MgHg3S2Se2 (P3m1)

This crystal was modelled from MgZn3S2Se2 (P3m1; itself made from ZnS by substitution) by replacing Zn by Hg.

PBE: plane-wave DFT (VASP), gave the structure
PBE0: hybrid DFT (VASP), at the PBE geometry
PET-OMAD-S: machine-learned potential, relaxed for itself

Computing times, on virtual CPUs of a shared server
Method | k-points | One run
PBE (VASP) | 7×7×2 | not given
SCAN (GPAW) | 7×7×2 | 2.7 min on 4 CPUs
PBE0 (VASP) | 4×4×1 | not given
PET-OMAD-S | n/a | under 1 s on 1 CPU
One run is the wall time to compute the 8-atom cell from scratch, at fixed geometry with those k-points, plus any analysis of its bands, orbitals and charges, which differs between methods.

Spin-orbit coupling is left out of the properties listed below, though the crystal holds Hg. The formation energy's elemental references include the S8 molecule.

The crystal is trigonal (P3m1). Its primitive cell in POSCAR format:
MgHg3S2Se2
1.0
2.1464 -3.7178 0
-4.2929 0 0
0 0 -13.9951
Mg S Hg Se
1 2 3 2
Direct
0 0 0.2534
0.6667 0.3333 0.5637
0.3333 0.6667 0.8093
0.6667 0.3333 0.75
0.3333 0.6667 0.5037
0.3333 0.6667 0.9938
0 0 0.0666
0.3333 0.6667 0.3095

Mg has 4 Se at 2.60 to 2.61 Å.

At 0 K, PET-OMAD-S finds no imaginary vibration in a supercell of 32 atoms.

Band gap (eV): PBE gives 0.00, PBE0 gives 1.22
Formation energy (eV/atom): PBE gives −0.415, PET-OMAD-S gives −0.439
Volume per atom (Å³): PBE gives 27.92, PET-OMAD-S gives 26.36
Bulk modulus (GPa): PET-OMAD-S gives 52

It has no band gap in PBE.